Computed properties of Tl3Cd2Cl7 (I4/mmm)

Tl3Cd2Cl7 was derived from Rb3Cd2Cl7 (I4/mmm) by replacing Rb by Tl.

HSE06: hybrid DFT, gave the structure
r2SCAN: meta-GGA DFT, relaxed for itself
HISS+SOC: hybrid DFT, relaxed for itself
SevenNet-0: machine-learned potential, relaxed for itself

Computing times, on virtual CPUs of a shared AMD EPYC server
Method | k-points | One run
HSE06 | 4×4×4 | 52 s on 4 CPUs
r2SCAN | 5×5×5 | 72 s on 1 CPU
r2SCAN+rVV10 | 5×5×5 | 27 s on 2 CPUs
HISS+SOC | 3×3×3 | 1.7 min on 6 CPUs
SevenNet-0 | n/a | under 1 s on 1 CPU
One run is the wall time to compute the 12-atom cell from scratch, at fixed geometry with those k-points, plus any analysis of its bands, orbitals and charges, which differs between methods. Semilocal runs correct the energies, forces and stresses of HSE06 and HISS+SOC for a coarse k-mesh, and a single run's time leaves them out.

A machine-learned potential finds that this structure, once disturbed, distorts and gains at least 20 meV per atom. HISS is a doubly range-separated hybrid on PBE, with exact exchange only at middle range.

Band gap (eV): HSE06 gives 3.72, r2SCAN gives 3.10, HISS+SOC gives 4.31
Formation energy (eV/atom): HSE06 gives −1.153, r2SCAN gives −1.276, SevenNet-0 gives −1.118
Volume per atom (Å³): HSE06 gives 29.96, r2SCAN gives 29.16, HISS+SOC gives 29.20, SevenNet-0 gives 30.57
Harmonic-mean electron mass (m_e): r2SCAN gives 0.498, HISS+SOC gives 0.445
Highest TO phonon at Γ (cm⁻¹): HSE06 gives 233, r2SCAN gives 257, HISS+SOC gives 248, SevenNet-0 gives 218

In HSE06 the gap is indirect.

At 0 K, HSE06 finds it unstable, with imaginary vibration at the zone centre (down to 26i cm⁻¹).

The crystal is tetragonal (I4/mmm). Its primitive cell in extended XYZ format, in Å:
12
Lattice="0 -5.2444 0 -5.2444 0 0 2.6222 -2.6222 -13.0699" pbc="T T T"
Cl -2.622 -2.622 0
Cl -2.622 -2.622 -5.19
Cl 0 -5.244 -7.88
Cl -2.622 -5.244 -10.553
Cl 0 -2.622 -2.517
Cl 0 -2.622 -10.553
Cl -2.622 -5.244 -2.517
Tl 0 0 0
Tl -2.622 -2.622 -8.339
Tl 0 -5.244 -4.731
Cd -2.622 -2.622 -2.639
Cd 0 -5.244 -10.431

Cd has 6 Cl at 2.55 to 2.64 Å.